Relaxed structures: Ga3Al3P2As4

The amount of Cd in Ga3Al3P2As4 was varied, by putting it in place of one Ga atom (site 1 of 3) in cells of 48 and 24 atoms. In each cell the atoms and the lattice relaxed.

Ga3Al3P2As4 (Pm), relaxed in PBEsol:
{"group": "Pm", "cell": {"a": 5.584, "b": 3.959, "c": 11.881, "beta": 90.02}, "sites": [["Al", "1a", 0.9947, 0, 0.3278], ["Al", "1b", 0.4955, 0.5, 0.5004], ["Al", "1b", 0.5117, 0.5, 0.165], ["As", "1a", 0.7509, 0, 0.5007], ["As", "1b", 0.249, 0.5, 0.6701], ["As", "1b", 0.2504, 0.5, 0.9998], ["As", "1b", 0.2504, 0.5, 0.3301], ["Ga", "1a", 0.9937, 0, 0.9988], ["Ga", "1a", 0.9942, 0, 0.6735], ["Ga", "1b", 0.5102, 0.5, 0.8346], ["P", "1a", 0.7486, 0, 0.8358], ["P", "1a", 0.7506, 0, 0.1635]]}

Ga3Al3P2As4 (Pm), relaxed in HSE06:
{"group": "Pm", "cell": {"a": 5.605, "b": 3.969, "c": 11.909, "beta": 90.02}, "sites": [["Al", "1a", 0.9949, 0, 0.3279], ["Al", "1b", 0.4955, 0.5, 0.5], ["Al", "1b", 0.5114, 0.5, 0.1656], ["As", "1a", 0.75, 0, 0.5], ["As", "1b", 0.2496, 0.5, 0.6695], ["As", "1b", 0.2498, 0.5, 0.3302], ["As", "1b", 0.2511, 0.5, 0.0003], ["Ga", "1a", 0.9939, 0, 0.9995], ["Ga", "1a", 0.9944, 0, 0.6727], ["Ga", "1b", 0.51, 0.5, 0.8345], ["P", "1a", 0.7495, 0, 0.8357], ["P", "1a", 0.7499, 0, 0.1643]]}

Cd substituting for Ga (site 1 of 3) in Ga3Al3P2As4 (Pm), 8.33% Cd, relaxed in r2SCAN:
48
Lattice="-5.6228 7.9386 -0.007 -5.6228 -7.9386 -0.007 -5.6079 0 11.9081" pbc="T T T"
Ga -5.634 -3.962 0.003
As -9.755 -2.07 -0.008
As -4.203 -1.967 -0.002
Ga -5.657 0 0.005
As -4.203 1.967 -0.002
As -9.755 2.07 -0.008
Ga -5.634 3.962 0.003
P -7.034 0 1.944
P -7.008 -3.992 1.964
Ga -8.354 -2.011 1.957
Ga -2.77 -1.983 1.993
Ga -8.354 2.011 1.957
Ga -2.77 1.983 1.993
P -7.008 3.992 1.964
P -1.485 0 2.078
Ga -5.651 -3.992 3.902
As -9.835 -1.973 3.92
Ga -11.293 0 3.909
Ga -5.655 0 3.87
As -9.835 1.973 3.92
Ga -5.651 3.992 3.902
As -4.24 -1.998 3.95
As -4.24 1.998 3.95
Al -8.454 -5.957 5.95
As -7.033 -3.967 5.947
Al -8.456 -1.978 5.938
As -7.018 0 5.918
Al -8.456 1.978 5.938
As -7.033 3.967 5.947
Al -8.454 5.957 5.95
As -12.644 0 5.975
As -9.821 -5.963 7.978
Al -11.263 -3.99 7.978
As -9.854 -2.003 7.951
Al -11.259 0 8.013
Al -5.65 0 7.969
As -9.854 2.003 7.951
Al -11.263 3.99 7.978
As -9.821 5.963 7.978
P -7.106 0 9.813
P -12.612 -3.993 9.94
Al -13.952 -2.011 9.929
Al -8.374 -1.984 9.902
Al -13.952 2.011 9.929
Al -8.374 1.984 9.902
P -12.612 3.993 9.94
P -12.637 0 9.958
Cd -5.681 0 11.894

Cd substituting for Ga (site 1 of 3) in Ga3Al3P2As4 (Pm), 8.33% Cd, relaxed in PBEsol:
48
Lattice="-5.6144 7.9255 -0.0077 -5.6144 -7.9255 -0.0077 -5.598 0 11.8851" pbc="T T T"
Ga -5.624 -3.957 0.005
As -9.75 -2.053 -0.008
As -4.198 -1.965 0.001
Ga -5.648 0 0.006
As -4.198 1.965 0.001
As -9.75 2.053 -0.008
Ga -5.624 3.957 0.005
Ga -8.338 -2.008 1.949
P -7.026 0 1.937
Ga -8.338 2.008 1.949
P -6.999 -3.986 1.957
Ga -2.762 -1.98 1.988
Ga -2.762 1.98 1.988
P -6.999 3.986 1.957
P -1.478 0 2.06
Ga -5.643 -3.987 3.889
As -9.82 -1.968 3.906
As -4.234 -1.995 3.937
Ga -11.277 0 3.892
Ga -5.646 0 3.855
As -9.82 1.968 3.906
As -4.234 1.995 3.937
Ga -5.643 3.987 3.889
Al -8.443 -5.949 5.936
As -7.021 -3.96 5.93
Al -8.445 -1.973 5.925
As -7.001 0 5.903
Al -8.445 1.973 5.925
As -7.021 3.96 5.93
Al -8.443 5.949 5.936
As -12.619 0 5.958
As -9.839 -2.001 7.938
As -9.839 2.001 7.938
As -9.804 -5.954 7.967
Al -11.25 -3.986 7.964
Al -11.244 0 8.002
Al -5.642 0 7.958
Al -11.25 3.986 7.964
As -9.804 5.954 7.967
P -7.091 0 9.806
P -12.59 -3.987 9.927
Al -13.926 -2.009 9.913
Al -8.358 -1.982 9.886
P -12.617 0 9.945
Al -13.926 2.009 9.913
Al -8.358 1.982 9.886
P -12.59 3.987 9.927
Cd -5.676 0 11.869

Cd substituting for Ga (site 1 of 3) in Ga3Al3P2As4 (Pm), 8.33% Cd, relaxed in HSE06:
48
Lattice="-5.6323 7.9483 -0.0059 -5.6323 -7.9483 -0.0059 -5.6198 0 11.9297" pbc="T T T"
Ga -5.647 -3.968 -0.001
As -9.764 -2.071 -0.011
As -4.205 -1.971 -0.005
Ga -5.667 0 0.001
As -4.205 1.971 -0.005
As -9.764 2.071 -0.011
Ga -5.647 3.968 -0.001
P -7.041 0 1.949
P -7.017 -3.997 1.968
Ga -8.366 -2.012 1.964
Ga -2.774 -1.986 1.998
Ga -8.366 2.012 1.964
Ga -2.774 1.986 1.998
P -7.017 3.997 1.968
P -1.483 0 2.079
Ga -5.661 -3.996 3.915
As -9.851 -1.975 3.932
Ga -11.314 0 3.923
Ga -5.664 0 3.882
As -9.851 1.975 3.932
Ga -5.661 3.996 3.915
As -4.245 -2.001 3.961
As -4.245 2.001 3.961
As -7.034 0 5.932
Al -8.472 -5.964 5.966
As -7.049 -3.971 5.962
Al -8.474 -1.981 5.955
As -12.67 0 5.992
Al -8.474 1.981 5.955
As -7.049 3.971 5.962
Al -8.472 5.964 5.966
As -9.843 -5.971 7.995
Al -11.287 -3.996 7.996
As -9.876 -2.005 7.968
Al -11.283 0 8.03
Al -5.666 0 7.986
As -9.876 2.005 7.968
Al -11.287 3.996 7.996
As -9.843 5.971 7.995
P -7.122 0 9.83
Al -13.975 -2.014 9.943
Al -8.39 -1.986 9.917
Al -13.975 2.014 9.943
Al -8.39 1.986 9.917
P -12.638 -3.999 9.955
P -12.662 0 9.973
P -12.638 3.999 9.955
Cd -5.693 0 11.911

Cd substituting for Ga (site 1 of 3) in Ga3Al3P2As4 (Pm), 16.7% Cd, relaxed in r2SCAN:
24
Lattice="-5.6985 -3.9201 0.0018 5.6985 -3.9201 -0.0018 -0.0039 3.9201 12.0019" pbc="T T T"
As 1.562 -5.781 0.002
Ga -0.066 -3.92 0.012
As 1.562 -2.059 0.002
P -1.433 -3.92 1.971
Ga 2.91 -1.987 2.038
Ga -2.789 -1.933 2.039
P 4.25 -3.92 2.132
Ga -0.048 -3.92 3.895
As -4.291 -1.972 3.984
As 1.408 -1.949 3.982
Ga -0.075 0 4.016
As -1.428 -3.92 5.931
Al -2.902 -1.961 6.003
Al 2.796 -1.959 6.001
As -1.431 0 6.068
Al -0.051 -3.92 7.976
As 1.415 -1.97 8.024
As -4.283 -1.95 8.025
Al -0.031 0 8.099
P 4.252 0 9.848
Al -2.773 -1.987 9.969
Al 2.926 -1.933 9.967
P -1.422 0 10.04
Cd 5.6 0 11.995

Cd substituting for Ga (site 1 of 3) in Ga3Al3P2As4 (Pm), 16.7% Cd, relaxed in PBEsol:
24
Lattice="-5.6942 -3.9062 0.0016 5.6942 -3.9062 -0.0016 -0.0035 3.9062 11.9805" pbc="T T T"
As 1.554 -5.768 0.005
Ga -0.07 -3.906 0.016
As 1.554 -2.044 0.005
P -1.436 -3.906 1.965
Ga 2.91 -1.981 2.032
Ga -2.785 -1.925 2.033
P 4.254 -3.906 2.115
Ga -0.048 -3.906 3.879
As -4.287 -1.965 3.971
As 1.407 -1.941 3.969
Ga -0.077 0 4.004
As -1.422 -3.906 5.914
Al -2.903 -1.954 5.991
Al 2.791 -1.952 5.989
As -1.425 0 6.055
Al -0.055 -3.906 7.961
As 1.417 -1.963 8.014
As -4.277 -1.943 8.015
Al -0.036 0 8.092
P 4.26 0 9.846
Al -2.769 -1.981 9.956
Al 2.925 -1.925 9.954
P -1.422 0 10.03
Cd 5.597 0 11.975
